Relaxed structures: Ta4CN

Biaxial strain was applied to Ta4CN in the (0001) plane. Positive strain is tensile. The atoms and the rest of the lattice relaxed, so that the only stress is the imposed one.

Ta4CN (P31m), -1% biaxial strain in the (0001) plane, relaxed in PBEsol (Quantum ESPRESSO):
{"group": "P31m", "cell": {"a": 5.259, "c": 9.882}, "sites": [["C", "1a", 0, 0, 0.5011], ["C", "2b", "1/3", "2/3", 0.2487], ["N", "1a", 0, 0, 0.9985], ["N", "2b", "1/3", "2/3", 0.7515], ["Ta", "3c", 0, 0.3344, 0.8766], ["Ta", "3c", 0, 0.3369, 0.3763], ["Ta", "3c", 0, 0.6629, 0.1224], ["Ta", "3c", 0, 0.6656, 0.6247]]}

Ta4CN (P31m), -0.5% biaxial strain in the (0001) plane, relaxed in PBEsol (Quantum ESPRESSO):
{"group": "P31m", "cell": {"a": 5.285, "c": 9.843}, "sites": [["C", "1a", 0, 0, 0.5011], ["C", "2b", "1/3", "2/3", 0.2487], ["N", "1a", 0, 0, 0.9985], ["N", "2b", "1/3", "2/3", 0.7515], ["Ta", "3c", 0, 0.3343, 0.8765], ["Ta", "3c", 0, 0.337, 0.3764], ["Ta", "3c", 0, 0.6628, 0.1224], ["Ta", "3c", 0, 0.6656, 0.6247]]}

Ta4CN (P31m), +0.5% biaxial strain in the (0001) plane, relaxed in PBEsol (Quantum ESPRESSO):
{"group": "P31m", "cell": {"a": 5.338, "c": 9.768}, "sites": [["C", "1a", 0, 0, 0.5011], ["C", "2b", "1/3", "2/3", 0.2489], ["N", "1a", 0, 0, 0.9985], ["N", "2b", "1/3", "2/3", 0.7513], ["Ta", "3c", 0, 0.3343, 0.8764], ["Ta", "3c", 0, 0.3374, 0.3767], ["Ta", "3c", 0, 0.6626, 0.1223], ["Ta", "3c", 0, 0.6656, 0.6247]]}

Ta4CN (P31m), +1% biaxial strain in the (0001) plane, relaxed in PBEsol (Quantum ESPRESSO):
{"group": "P31m", "cell": {"a": 5.365, "c": 9.731}, "sites": [["C", "1a", 0, 0, 0.5011], ["C", "2b", "1/3", "2/3", 0.2489], ["N", "1a", 0, 0, 0.9985], ["N", "2b", "1/3", "2/3", 0.7512], ["Ta", "3c", 0, 0.3343, 0.8763], ["Ta", "3c", 0, 0.3376, 0.3769], ["Ta", "3c", 0, 0.6625, 0.1222], ["Ta", "3c", 0, 0.6655, 0.6247]]}

Ta4CN (P31m), +1% biaxial strain in the (0001) plane, other dimensions held, relaxed in PBEsol (Quantum ESPRESSO):
{"group": "P31m", "cell": {"a": 5.365, "c": 9.806}, "sites": [["C", "1a", 0, 0, 0.5011], ["C", "2b", "1/3", "2/3", 0.2489], ["N", "1a", 0, 0, 0.9985], ["N", "2b", "1/3", "2/3", 0.7513], ["Ta", "3c", 0, 0.3342, 0.8763], ["Ta", "3c", 0, 0.3374, 0.3766], ["Ta", "3c", 0, 0.6625, 0.1224], ["Ta", "3c", 0, 0.6657, 0.6248]]}
